Crystal record: YScSe2 (R3m)

The starting structure is a calculated one from the Alexandria database (agm005671346).

How was it computed?
Structure relaxed by r2SCAN in our DFT code. Relaxed separately: the hybrid HSE06 (our DFT code).

Computing times, on virtual CPUs of a shared AMD EPYC server
Method | k-points | One run
r2SCAN (our DFT code) | 11×11×11 | 84 s on 1 CPU
mBEEF (VASP) | 11×11×11 | not given
r2SCAN+SOC (our DFT code) | 11×11×11 | 2.2 min on 1 CPU
HISS (our DFT code) | 9×9×9 | 70 s on 6 CPUs
HSE06 (our DFT code) | 9×9×9 | 63 s on 6 CPUs
One run is the wall time to compute the 4-atom cell from scratch, at fixed geometry with those k-points, plus any analysis of its bands, orbitals and charges, which differs between methods.

The plasma energy is the unscreened one, from the bands' slopes on the Fermi surface, which was sampled on a fine grid of its own, and not on the k-mesh. It is not the plasmon's energy, which is shifted by transitions between bands. Among metals that have been measured, Drude fits to optical data mostly come within 10% of such values for simple and noble metals. They are up to about 40% lower for transition metals and their compounds, and lower still for strongly correlated ones. The mean over directions is a root mean square. The product ρλ of resistivity and mean free path follows from the Fermi surface alone, which was sampled on a fine grid of its own, and not on the k-mesh. It assumes one mean free path λ for all electrons, and gives neither ρ nor λ by itself. The smaller it is, the less resistivity a thin film's or wire's surfaces add. As a guide to real films it is rough: among metals that have been measured, fits to resistivity against thickness match it for some, and are larger for most, at times tenfold. The mean over directions is a harmonic one. HSE06 tends to make a metal's bands too wide and its moments too large, so a GGA is often nearer to measurement.

Where are the atoms?
The crystal is trigonal, R3m (No. 160, hexagonal axes), with a = 3.877 Å, c = 20.548 Å. Its sites are Sc 3a (0, 0, 0.8237); Se 3a (0, 0, 0.4197), 3a (0, 0, 0.2395); Y 3a (0, 0, 0).

What is known of its stability?
At 0 K, r2SCAN finds no imaginary vibration in a supercell of 256 atoms.

What does the calculation predict?
Property | Method and value
Formation energy (eV/atom) | r2SCAN gives −1.929, HSE06 gives −1.884
Volume per atom (Å³) | r2SCAN gives 22.30, HSE06 gives 22.03
Drude plasma energy (mean over directions), in eV | r2SCAN gives 1.74
Resistivity times mean free path, ρλ (mean over directions), in 10⁻¹⁶ Ω m² | r2SCAN gives 51.9

It has no band gap in r2SCAN, and the states at the Fermi level are mainly Sc d and Y d. It has none in HISS or HSE06 either.